Relaxed structures: Ti5CN4

Films of Ti5CN4 were cut with (001) or (110) faces. Each has the bulk's composition, and bare surfaces. Indices refer to the conventional cell of the ordered crystal (I4/mmm). On the cubic axes of the simpler crystal in which C and N aren't told apart, (001) is of the type {100} and (110) is of the type {100}. The in-plane lattice was held at the bulk's, and all atoms relaxed.

The (001) surface of Ti5CN4 (I4/mmm), 10.6 Å film, relaxed in r2SCAN:
10
Lattice="3.0043 0 0 0 3.0043 0 0 0 21.4605" pbc="T T F"
N 0 0 6.436
Ti 1.502 1.502 6.591
Ti 0 0 8.624
N 1.502 1.502 8.58
C 0 0 10.73
Ti 1.502 1.502 10.73
Ti 0 0 12.837
N 1.502 1.502 12.881
Ti 1.502 1.502 14.87
N 0 0 15.025

The (001) surface of Ti5CN4 (I4/mmm), 10.6 Å film, relaxed in PBEsol:
10
Lattice="2.9836 0 0 0 2.9836 0 0 0 21.4605" pbc="T T F"
N 0 0 6.458
Ti 1.492 1.492 6.619
Ti 0 0 8.63
N 1.492 1.492 8.601
C 0 0 10.73
Ti 1.492 1.492 10.73
Ti 0 0 12.83
N 1.492 1.492 12.859
Ti 1.492 1.492 14.841
N 0 0 15.003

The (001) surface of Ti5CN4 (I4/mmm), 10.6 Å film, relaxed in r2SCAN+rVV10:
10
Lattice="2.9989 0 0 0 2.9989 0 0 0 21.4605" pbc="T T F"
N 0 0 6.44
Ti 1.499 1.499 6.595
Ti 0 0 8.626
N 1.499 1.499 8.584
C 0 0 10.73
Ti 1.499 1.499 10.73
Ti 0 0 12.834
N 1.499 1.499 12.877
Ti 1.499 1.499 14.866
N 0 0 15.021
